Relaxed structures: Ta2Nb3N5

In Ta2Nb3N5, every Ta atom was replaced by Ti, V or Mo. Each began in the structure of Ta2Nb3N5, and the atoms and the lattice relaxed within its symmetry.

Ta2Nb3N5 (P-6m2), relaxed in r2SCAN (our DFT code):
{"group": "P-6m2", "cell": {"a": 2.946, "c": 14.402}, "sites": [["N", "1c", "1/3", "2/3", 0], ["N", "2h", "1/3", "2/3", 0.199], ["N", "2h", "1/3", "2/3", 0.3999], ["Nb", "1f", "2/3", "1/3", 0.5], ["Nb", "2i", "2/3", "1/3", 0.3001], ["Ta", "2i", "2/3", "1/3", 0.1001]]}

Ta2Nb3N5 (P-6m2), relaxed in mBEEF (VASP):
{"group": "P-6m2", "cell": {"a": 2.931, "c": 14.311}, "sites": [["N", "1c", "1/3", "2/3", 0], ["N", "2h", "1/3", "2/3", 0.199], ["N", "2h", "1/3", "2/3", 0.3999], ["Nb", "1f", "2/3", "1/3", 0.5], ["Nb", "2i", "2/3", "1/3", 0.3], ["Ta", "2i", "2/3", "1/3", 0.1]]}

Ti2Nb3N5 (P-6m2), spin-polarized, relaxed in PBEsol (our DFT code):
{"group": "P-6m2", "cell": {"a": 2.913, "c": 13.909}, "sites": [["N", "1c", "1/3", "2/3", 0], ["N", "2h", "1/3", "2/3", 0.1941], ["N", "2h", "1/3", "2/3", 0.3976], ["Nb", "1f", "2/3", "1/3", 0.5], ["Nb", "2i", "2/3", "1/3", 0.294], ["Ti", "2i", "2/3", "1/3", 0.0951]]}

Ti2Nb3N5 (P-6m2), spin-polarized, relaxed in r2SCAN (our DFT code) (doubtful):
{"group": "P-6m2", "cell": {"a": 2.932, "c": 14.039}, "sites": [["N", "1c", "1/3", "2/3", 0], ["N", "2h", "1/3", "2/3", 0.1948], ["N", "2h", "1/3", "2/3", 0.3977], ["Nb", "1f", "2/3", "1/3", 0.5], ["Nb", "2i", "2/3", "1/3", 0.2945], ["Ti", "2i", "2/3", "1/3", 0.096]]}

Ti2Nb3N5 (P-6m2), spin-polarized, relaxed in mBEEF (VASP) (doubtful):
{"group": "P-6m2", "cell": {"a": 2.924, "c": 13.992}, "sites": [["N", "1c", "1/3", "2/3", 0], ["N", "2h", "1/3", "2/3", 0.196], ["N", "2h", "1/3", "2/3", 0.398], ["Nb", "1f", "2/3", "1/3", 0.5], ["Nb", "2i", "2/3", "1/3", 0.2953], ["Ti", "2i", "2/3", "1/3", 0.0966]]}

V2Nb3N5 (P-6m2), relaxed in mBEEF (VASP):
{"group": "P-6m2", "cell": {"a": 2.868, "c": 13.843}, "sites": [["N", "1c", "1/3", "2/3", 0], ["N", "2h", "1/3", "2/3", 0.1883], ["N", "2h", "1/3", "2/3", 0.3962], ["Nb", "1f", "2/3", "1/3", 0.5], ["Nb", "2i", "2/3", "1/3", 0.2917], ["V", "2i", "2/3", "1/3", 0.0938]]}

Mo2Nb3N5 (P-6m2), relaxed in r2SCAN (our DFT code):
{"group": "P-6m2", "cell": {"a": 2.926, "c": 14.231}, "sites": [["Mo", "2i", "2/3", "1/3", 0.0975], ["N", "1c", "1/3", "2/3", 0], ["N", "2h", "1/3", "2/3", 0.1953], ["N", "2h", "1/3", "2/3", 0.3984], ["Nb", "1f", "2/3", "1/3", 0.5], ["Nb", "2i", "2/3", "1/3", 0.297]]}

Mo2Nb3N5 (P-6m2), relaxed in mBEEF (VASP):
{"group": "P-6m2", "cell": {"a": 2.914, "c": 14.146}, "sites": [["Mo", "2i", "2/3", "1/3", 0.0975], ["N", "1c", "1/3", "2/3", 0], ["N", "2h", "1/3", "2/3", 0.1956], ["N", "2h", "1/3", "2/3", 0.3985], ["Nb", "1f", "2/3", "1/3", 0.5], ["Nb", "2i", "2/3", "1/3", 0.2971]]}

V2Nb3N5 (P-6m2), held on the lattice of Ta2Nb3N5, relaxed in PBEsol (our DFT code):
{"group": "P-6m2", "cell": {"a": 2.93, "c": 14.316}, "sites": [["N", "1c", "1/3", "2/3", 0], ["N", "2h", "1/3", "2/3", 0.1879], ["N", "2h", "1/3", "2/3", 0.3961], ["Nb", "1f", "2/3", "1/3", 0.5], ["Nb", "2i", "2/3", "1/3", 0.2917], ["V", "2i", "2/3", "1/3", 0.0937]]}

V2Nb3N5 (P-6m2), held on the lattice of Ta2Nb3N5, relaxed in r2SCAN (our DFT code):
{"group": "P-6m2", "cell": {"a": 2.946, "c": 14.402}, "sites": [["N", "1c", "1/3", "2/3", 0], ["N", "2h", "1/3", "2/3", 0.1878], ["N", "2h", "1/3", "2/3", 0.3961], ["Nb", "1f", "2/3", "1/3", 0.5], ["Nb", "2i", "2/3", "1/3", 0.2916], ["V", "2i", "2/3", "1/3", 0.0936]]}

V2Nb3N5 (P-6m2), held on the lattice of Ta2Nb3N5, relaxed in mBEEF (VASP):
{"group": "P-6m2", "cell": {"a": 2.931, "c": 14.311}, "sites": [["N", "1c", "1/3", "2/3", 0], ["N", "2h", "1/3", "2/3", 0.1898], ["N", "2h", "1/3", "2/3", 0.3965], ["Nb", "1f", "2/3", "1/3", 0.5], ["Nb", "2i", "2/3", "1/3", 0.2924], ["V", "2i", "2/3", "1/3", 0.0946]]}
